Relaxed structures: CoTe

The amount of Fe in CoTe was varied, by putting it in place of one Co atom in cells of 32, 16 and 8 atoms. In each cell the atoms and the lattice relaxed.

Fe substituting for Co in CoTe (P63/mmc), 6.25% Fe, relaxed in PBEsol (VASP) (doubtful):
{"group": "P-3m1", "cell": {"a": 7.694, "c": 10.418}, "sites": [["Co", "1b", 0, 0, 0.5], ["Co", "2c", 0, 0, 0.2521], ["Co", "3e", 0, 0.5, 0], ["Co", "3f", 0, 0.5, 0.5], ["Co", "6i", 0.0011, 0.5006, 0.751], ["Fe", "1a", 0, 0, 0], ["Te", "2d", "1/3", "2/3", 0.3748], ["Te", "2d", "1/3", "2/3", 0.8759], ["Te", "6i", 0.1658, 0.3316, 0.1248], ["Te", "6i", 0.167, 0.334, 0.6249]]}

Fe substituting for Co in CoTe (P63/mmc), 12.5% Fe, relaxed in PBEsol (VASP) (doubtful):
{"group": "C2/m", "cell": {"a": 10.432, "b": 7.684, "c": 8.455, "beta": 128.06}, "sites": [["Co", "2b", 0, 0.5, 0], ["Co", "4f", 0.25, 0.25, 0.5], ["Co", "4h", 0, 0.2518, 0.5], ["Co", "4i", 0.2465, 0.5, 0.9991], ["Fe", "2a", 0, 0, 0], ["Te", "4i", 0.0408, 0, 0.3315], ["Te", "4i", 0.043, 0.5, 0.3338], ["Te", "8j", 0.2078, 0.2481, 0.1661]]}

Fe substituting for Co in CoTe (P63/mmc), 25% Fe, relaxed in PBEsol (VASP) (doubtful):
8
Lattice="0 3.322 1.9179 0 -3.322 1.9179 10.4558 0 0" pbc="T T T"
Fe 0 0 0
Co 2.611 0 0
Co 5.228 0 0
Co 7.845 0 0
Te 1.29 -1.107 1.918
Te 6.534 -1.107 1.918
Te 3.922 1.107 1.918
Te 9.165 1.107 1.918
